Relaxed structures: SbTe5

In SbTe5, one Sb atom in 4 was replaced by P, In or Sn. All runs used one cell of 24 atoms, in which the atoms and the lattice relaxed.

SbTe5 (P2/m), relaxed in PBEsol:
{"group": "P2/m", "cell": {"a": 5.637, "b": 4.218, "c": 7.897, "beta": 93.19}, "sites": [["Sb", "1a", 0, 0, 0], ["Te", "1f", 0, 0.5, 0.5], ["Te", "2m", 0.3067, 0, 0.3377], ["Te", "2n", 0.3319, 0.5, 0.8528]]}

SbTe5 (P2/m), relaxed in HSE06:
{"group": "P2/m", "cell": {"a": 5.809, "b": 4.219, "c": 8.026, "beta": 94.68}, "sites": [["Sb", "1a", 0, 0, 0], ["Te", "1f", 0, 0.5, 0.5], ["Te", "2m", 0.2835, 0, 0.3423], ["Te", "2n", 0.3323, 0.5, 0.8666]]}

P substituting for Sb in SbTe5 (P2/m), 1 in 4, relaxed in r2SCAN (doubtful: the cells may differ in a second way, such as a distortion that only some of them made, so their differences needn't come from the stated change):
24
Lattice="-5.7964 0.0813 7.364 5.6308 0.0445 8.2921 -5.7468 9.1765 -0.3984" pbc="T T T"
Te -3.873 6.618 0.78
Te -1.727 0.048 2.427
Te -1.783 4.572 2.585
Te -5.769 7.462 3.441
Te -0.096 2.846 4.025
Te -4.085 4.605 4.85
Te -4.092 9.152 4.871
Te -7.66 6.638 6.181
Te -2.017 2.07 6.638
Te -1.956 6.682 6.621
Sb -5.829 4.714 7.406
P -5.859 0.418 7.533
Sb -0.111 0.142 7.808
Sb -0.11 4.806 7.852
Te -4.136 1.987 8.573
Te -3.991 6.645 8.584
Te 1.748 2.067 9.054
Te -7.556 9.209 9.957
Te -1.87 4.622 10.363
Te -5.803 7.522 11.345
Te -0.112 2.888 11.722
Te -4.065 9.272 12.625
Te -4.111 4.643 12.719
Te -1.869 1.98 14.596

P substituting for Sb in SbTe5 (P2/m), 1 in 4, relaxed in PBEsol (doubtful: it relaxed to a cell whose proportions differ from the given one's by over 8%):
24
Lattice="-5.7219 0.0036 7.4415 5.4033 0.0163 8.2572 -5.5538 8.421 -0.3973" pbc="T T T"
P -0.038 0.155 0.104
Te -3.785 6.336 0.865
Te -1.643 0.024 2.303
Te -1.814 4.249 2.505
Te -5.62 6.436 3.481
Te -0.114 2.259 3.942
Te -3.944 4.249 4.949
Te -3.97 8.41 4.918
Te -7.594 6.26 6.133
Te -2.036 2.044 6.531
Te -1.946 6.362 6.583
Sb -5.752 4.216 7.459
Sb -5.717 8.425 7.454
Sb -0.175 4.278 7.862
Te -4.056 1.9 8.668
Te -3.895 6.246 8.73
Te 1.635 2.063 9.16
Te -7.453 8.417 9.994
Te -1.96 4.159 10.345
Te -5.764 6.484 11.442
Te -0.193 2.22 11.806
Te -4.075 4.137 12.815
Te 1.544 0.023 13.132
Te -2.01 1.892 14.516

P substituting for Sb in SbTe5 (P2/m), 1 in 4, relaxed in HSE06 (doubtful: the cells may differ in a second way, such as a distortion that only some of them made, so their differences needn't come from the stated change):
24
Lattice="-5.7271 0.0687 7.3103 5.6156 0.0308 8.2728 -5.7036 9.1853 -0.4314" pbc="T T T"
Te -3.848 6.61 0.751
Te -1.659 0.045 2.384
Te -1.752 4.572 2.573
Te -5.722 7.497 3.39
Te -0.072 2.881 3.987
Te -4.048 4.605 4.798
Te -4.043 9.155 4.814
Te -7.572 6.61 6.135
Te -1.98 2.039 6.629
Te -1.914 6.664 6.593
Sb -5.762 4.713 7.342
P -5.766 0.358 7.444
Sb -0.08 0.135 7.772
Sb -0.085 4.808 7.809
Te -4.069 1.939 8.509
Te -3.944 6.622 8.513
Te 1.779 2.031 8.983
Te -7.466 9.204 9.882
Te -1.819 4.615 10.311
Te -5.724 7.549 11.265
Te -0.083 2.912 11.663
Te -4.047 4.637 12.623
Te 1.657 0.091 13.017
Te -1.799 1.919 14.511

In substituting for Sb in SbTe5 (P2/m), 1 in 4, relaxed in r2SCAN:
{"group": "C2/m", "cell": {"a": 11.508, "b": 17.089, "c": 9.592, "beta": 122.24}, "sites": [["In", "2a", 0, 0, 0], ["Sb", "2b", 0, 0.5, 0], ["Sb", "4g", 0, 0.2504, 0], ["Te", "4i", 0.027, 0.5, 0.3409], ["Te", "4i", 0.0297, 0, 0.3303], ["Te", "8j", 0.0275, 0.2492, 0.34], ["Te", "8j", 0.2298, 0.1244, 0.1309], ["Te", "8j", 0.2347, 0.3759, 0.1356], ["Te", "8j", 0.2473, 0.1245, 0.4951]]}

In substituting for Sb in SbTe5 (P2/m), 1 in 4, relaxed in PBEsol:
{"group": "C2/m", "cell": {"a": 11.205, "b": 16.902, "c": 9.417, "beta": 123.12}, "sites": [["In", "2a", 0, 0, 0], ["Sb", "2b", 0, 0.5, 0], ["Sb", "4g", 0, 0.2507, 0], ["Te", "4i", 0.0153, 0.5, 0.3378], ["Te", "4i", 0.016, 0, 0.3296], ["Te", "8j", 0.0153, 0.2498, 0.338], ["Te", "8j", 0.2365, 0.1249, 0.1448], ["Te", "8j", 0.2413, 0.3758, 0.1466], ["Te", "8j", 0.2468, 0.1245, 0.4958]]}

In substituting for Sb in SbTe5 (P2/m), 1 in 4, relaxed in HSE06:
{"group": "C2/m", "cell": {"a": 11.406, "b": 16.925, "c": 9.532, "beta": 122.12}, "sites": [["In", "2a", 0, 0, 0], ["Sb", "2b", 0, 0.5, 0], ["Sb", "4g", 0, 0.25, 0], ["Te", "4i", 0.0266, 0.5, 0.3408], ["Te", "4i", 0.0298, 0, 0.3302], ["Te", "8j", 0.0276, 0.2488, 0.34], ["Te", "8j", 0.2309, 0.1248, 0.131], ["Te", "8j", 0.2351, 0.3761, 0.1356], ["Te", "8j", 0.2464, 0.1244, 0.4944]]}

Sn substituting for Sb in SbTe5 (P2/m), 1 in 4, relaxed in r2SCAN:
{"group": "C2/m", "cell": {"a": 11.515, "b": 17.091, "c": 9.62, "beta": 122.17}, "sites": [["Sb", "2b", 0, 0.5, 0], ["Sb", "4g", 0, 0.2504, 0], ["Sn", "2a", 0, 0, 0], ["Te", "4i", 0.028, 0.5, 0.3399], ["Te", "4i", 0.0292, 0, 0.3361], ["Te", "8j", 0.0284, 0.2498, 0.3392], ["Te", "8j", 0.2329, 0.1254, 0.1331], ["Te", "8j", 0.2341, 0.3755, 0.1345], ["Te", "8j", 0.2486, 0.1247, 0.4973]]}

Sn substituting for Sb in SbTe5 (P2/m), 1 in 4, relaxed in PBEsol:
{"group": "C2/m", "cell": {"a": 11.189, "b": 16.875, "c": 9.44, "beta": 122.79}, "sites": [["Sb", "2b", 0, 0.5, 0], ["Sb", "4g", 0, 0.2503, 0], ["Sn", "2a", 0, 0, 0], ["Te", "4i", 0.0155, 0.5, 0.3372], ["Te", "4i", 0.016, 0, 0.3342], ["Te", "8j", 0.0159, 0.2497, 0.3375], ["Te", "8j", 0.2397, 0.1257, 0.1464], ["Te", "8j", 0.2406, 0.3755, 0.1469], ["Te", "8j", 0.2482, 0.1247, 0.4973]]}

Sn substituting for Sb in SbTe5 (P2/m), 1 in 4, relaxed in HSE06:
{"group": "C2/m", "cell": {"a": 11.418, "b": 16.938, "c": 9.554, "beta": 122.12}, "sites": [["Sb", "2b", 0, 0.5, 0], ["Sb", "4g", 0, 0.2504, 0], ["Sn", "2a", 0, 0, 0], ["Te", "4i", 0.028, 0.5, 0.3402], ["Te", "4i", 0.0292, 0, 0.336], ["Te", "8j", 0.0282, 0.2498, 0.3393], ["Te", "8j", 0.2337, 0.1255, 0.1333], ["Te", "8j", 0.2346, 0.3755, 0.1344], ["Te", "8j", 0.2483, 0.1247, 0.497]]}
